Relaxed structures: Rb2NaErF6

In Rb2NaErF6, one Er atom in 4 was replaced by Ca, Ba or Lu. All runs used one cell of 40 atoms, in which the atoms and the lattice relaxed.

Rb2NaErF6 (Fm-3m), spin-polarized, relaxed in PBEsol:
{"group": "Fm-3m", "cell": {"a": 8.824}, "sites": [["Er", "4b", 0, 0, 0.5], ["F", "24e", 0, 0, 0.2567], ["Na", "4a", 0, 0, 0], ["Rb", "8c", 0.25, 0.25, 0.25]]}

Lu substituting for Er in Rb2NaErF6 (Fm-3m), 1 in 4, spin-polarized, relaxed in PBEsol:
{"group": "Pm-3m", "cell": {"a": 8.813}, "sites": [["Er", "3d", 0, 0, 0.5], ["F", "6e", 0, 0, 0.2556], ["F", "6f", 0.2593, 0.5, 0.5], ["F", "12h", 0, 0.2431, 0.5], ["Lu", "1b", 0.5, 0.5, 0.5], ["Na", "1a", 0, 0, 0], ["Na", "3c", 0, 0.5, 0.5], ["Rb", "8g", 0.2499, 0.2499, 0.2499]]}
